Relaxed structures: Ta4NbW11

The amount of Hf in Ta4NbW11 was varied, by putting it in place of one W atom (site 2 of 7) in cells of 32 and 16 atoms. In each cell the atoms and the lattice relaxed.

Ta4NbW11 (P-4m2), relaxed in r2SCAN+SOC:
{"group": "P-4m2", "cell": {"a": 4.529, "c": 12.808}, "sites": [["Nb", "1a", 0, 0, 0], ["Ta", "2g", 0, 0.5, 0.3757], ["Ta", "2g", 0, 0.5, 0.8732], ["W", "1b", 0.5, 0.5, 0], ["W", "1c", 0.5, 0.5, 0.5], ["W", "1d", 0, 0, 0.5], ["W", "2e", 0, 0, 0.2509], ["W", "2f", 0.5, 0.5, 0.2511], ["W", "2g", 0, 0.5, 0.1271], ["W", "2g", 0, 0.5, 0.6243]]}

Ta4NbW11 (P-4m2), relaxed in HSE06:
{"group": "P-4m2", "cell": {"a": 4.519, "c": 12.791}, "sites": [["Nb", "1a", 0, 0, 0], ["Ta", "2g", 0, 0.5, 0.3757], ["Ta", "2g", 0, 0.5, 0.8731], ["W", "1b", 0.5, 0.5, 0], ["W", "1c", 0.5, 0.5, 0.5], ["W", "1d", 0, 0, 0.5], ["W", "2e", 0, 0, 0.2508], ["W", "2f", 0.5, 0.5, 0.2511], ["W", "2g", 0, 0.5, 0.1271], ["W", "2g", 0, 0.5, 0.6242]]}

Hf substituting for W (site 2 of 7) in Ta4NbW11 (P-4m2), 4.55% Hf, relaxed in r2SCAN:
32
Lattice="4.5391 4.5394 0 -4.5391 4.5394 0 0 4.5394 12.834" pbc="T T T"
W -2.27 2.27 0.001
Ta 0.031 2.27 1.598
W 2.27 4.506 1.599
W -2.27 4.573 1.599
Ta -0.031 6.809 1.598
W 0 4.539 3.218
W -2.27 6.809 3.223
Hf 2.27 6.809 3.217
W 0 9.079 3.218
W 0.033 2.27 4.854
Ta 2.27 4.511 4.85
Ta -2.27 4.568 4.85
W -0.033 6.809 4.854
W 0 4.539 6.434
W -2.27 6.809 6.428
W 2.27 6.809 6.416
W 0 9.079 6.434
Ta 0.002 6.809 8.023
W -2.27 9.081 8.022
W 2.27 9.076 8.022
Ta -0.002 11.349 8.023
W 0 4.539 9.616
W -2.27 6.809 9.616
W 2.27 6.809 9.607
W 0 9.079 9.616
W -0.002 6.809 11.194
Ta -2.27 9.076 11.197
Ta 2.27 9.082 11.197
W 0.002 11.349 11.194
Nb 0 4.539 12.819
W 2.27 6.809 12.825
Nb 0 9.079 12.819

Hf substituting for W (site 2 of 7) in Ta4NbW11 (P-4m2), 4.55% Hf, relaxed in PBEsol:
32
Lattice="4.5136 4.5142 0 -4.5136 4.5142 0 0 4.5142 12.7711" pbc="T T T"
Ta 0.028 2.257 1.59
W -2.257 4.543 1.591
W 2.257 4.485 1.591
Ta -0.028 6.771 1.59
W 0 4.514 3.202
W -2.257 6.771 3.206
Hf 2.257 6.771 3.201
W 0 9.028 3.202
W 0.029 2.257 4.826
Ta -2.257 4.54 4.824
Ta 2.257 4.489 4.824
W -0.029 6.771 4.826
W 0 4.514 6.401
W -2.257 6.771 6.395
W 2.257 6.771 6.39
W 0 9.028 6.401
Ta 0.002 6.771 7.983
W -2.257 9.031 7.983
W 2.257 9.026 7.983
Ta -0.002 11.286 7.983
W 0 4.514 9.569
W -2.257 6.771 9.567
W 2.257 6.771 9.564
W 0 9.028 9.569
W -0.002 6.771 11.143
Ta -2.257 9.026 11.145
Ta 2.257 9.031 11.145
W 0.002 11.286 11.143
Nb 0 4.514 12.757
W -2.257 6.771 12.767
W 2.257 6.771 12.763
Nb 0 9.028 12.757

Hf substituting for W (site 2 of 7) in Ta4NbW11 (P-4m2), 4.55% Hf, relaxed in r2SCAN+SOC:
32
Lattice="4.5403 4.5401 0 -4.5403 4.5401 0 0 4.5401 12.8372" pbc="T T T"
W -2.27 2.27 0
Ta 0.031 2.27 1.598
W 2.27 4.505 1.598
W -2.27 4.575 1.598
Ta -0.031 6.81 1.598
W 0 4.54 3.22
W -2.27 6.81 3.223
Hf 2.27 6.81 3.216
W 0 9.08 3.22
W 0.034 2.27 4.855
Ta 2.27 4.512 4.851
Ta -2.27 4.569 4.851
W -0.034 6.81 4.855
W 0 4.54 6.435
W -2.27 6.81 6.429
W 2.27 6.81 6.418
W 0 9.08 6.435
Ta 0.002 6.81 8.025
W -2.27 9.083 8.024
W 2.27 9.077 8.024
Ta -0.002 11.35 8.025
W 0 4.54 9.617
W -2.27 6.81 9.618
W 2.27 6.81 9.61
W 0 9.08 9.617
W -0.002 6.81 11.197
Ta -2.27 9.077 11.201
Ta 2.27 9.083 11.201
W 0.002 11.35 11.197
Nb 0 4.54 12.823
W 2.27 6.81 12.828
Nb 0 9.08 12.823

Hf substituting for W (site 2 of 7) in Ta4NbW11 (P-4m2), 4.55% Hf, relaxed in HSE06:
32
Lattice="4.5343 4.5337 0 -4.5343 4.5337 0 0 4.5337 12.809" pbc="T T T"
W 2.267 6.801 0.007
Ta 0.034 2.267 1.593
W 2.267 4.496 1.592
W -2.267 4.572 1.592
Ta -0.034 6.801 1.593
W 0 4.534 3.211
W -2.267 6.801 3.217
Hf 2.267 6.801 3.209
W 0 9.067 3.211
W 0.037 2.267 4.847
Ta 2.267 4.502 4.842
Ta -2.267 4.565 4.842
W -0.037 6.801 4.847
W 0 4.534 6.422
W -2.267 6.801 6.418
W 2.267 6.801 6.398
W 0 9.067 6.422
Ta 0.003 6.801 8.008
W -2.267 9.071 8.007
W 2.267 9.064 8.007
Ta -0.003 11.334 8.008
W 0 4.534 9.599
W -2.267 6.801 9.601
W 2.267 6.801 9.584
W 0 9.067 9.599
W -0.002 6.801 11.172
Ta -2.267 9.065 11.175
Ta 2.267 9.07 11.175
W 0.002 11.334 11.172
Nb 0 4.534 12.793
W 2.267 6.801 12.797
Nb 0 9.067 12.793

Hf substituting for W (site 2 of 7) in Ta4NbW11 (P-4m2), 9.09% Hf, relaxed in r2SCAN:
16
Lattice="0 -4.5454 0 4.5467 0 0 0 0 12.9102" pbc="T T T"
Ta 0 -2.273 1.565
W 2.273 0 1.559
Hf 2.273 -2.273 3.237
W 0 0 3.238
W 0 -2.273 4.93
Ta 2.273 0 4.919
W 2.273 -2.273 6.468
W 0 0 6.491
Ta 0 -2.273 8.084
W 2.273 0 8.084
W 2.273 -2.273 9.669
W 0 0 9.673
W 0 -2.273 11.246
Ta 2.273 0 11.251
W 2.273 -2.273 12.899
Nb 0 0 12.877

Hf substituting for W (site 2 of 7) in Ta4NbW11 (P-4m2), 9.09% Hf, relaxed in PBEsol:
16
Lattice="0 -4.5214 0 4.5231 0 0 0 0 12.8243" pbc="T T T"
Ta 0 -2.261 1.56
W 2.262 0 1.558
Hf 2.262 -2.261 3.214
W 0 0 3.215
W 0 -2.261 4.885
Ta 2.262 0 4.877
W 2.262 -2.261 6.428
W 0 0 6.444
Ta 0 -2.261 8.029
W 2.262 0 8.029
W 2.262 -2.261 9.606
W 0 0 9.61
W 0 -2.261 11.177
Ta 2.262 0 11.181
W 2.262 -2.261 12.81
Nb 0 0 12.795

Hf substituting for W (site 2 of 7) in Ta4NbW11 (P-4m2), 9.09% Hf, relaxed in r2SCAN+SOC:
16
Lattice="0 -4.5457 0 4.5461 0 0 0 0 12.9183" pbc="T T T"
Ta 0 -2.273 1.565
W 2.273 0 1.559
Hf 2.273 -2.273 3.238
W 0 0 3.242
W 0 -2.273 4.934
Ta 2.273 0 4.923
W 2.273 -2.273 6.474
W 0 0 6.496
Ta 0 -2.273 8.09
W 2.273 0 8.09
W 2.273 -2.273 9.676
W 0 0 9.678
W 0 -2.273 11.253
Ta 2.273 0 11.259
W 2.273 -2.273 12.905
Nb 0 0 12.885

Hf substituting for W (site 2 of 7) in Ta4NbW11 (P-4m2), 9.09% Hf, relaxed in HSE06:
16
Lattice="0 -4.5386 0 4.5412 0 0 0 0 12.9038" pbc="T T T"
W 2.271 0 1.544
Ta 0 -2.269 1.553
Hf 2.271 -2.269 3.236
W 0 0 3.236
W 0 -2.269 4.94
Ta 2.271 0 4.927
W 2.271 -2.269 6.464
W 0 0 6.492
Ta 0 -2.269 8.084
W 2.271 0 8.084
W 2.271 -2.269 9.664
W 0 0 9.669
W 0 -2.269 11.237
Ta 2.271 0 11.243
W 2.271 -2.269 12.895
Nb 0 0 12.866
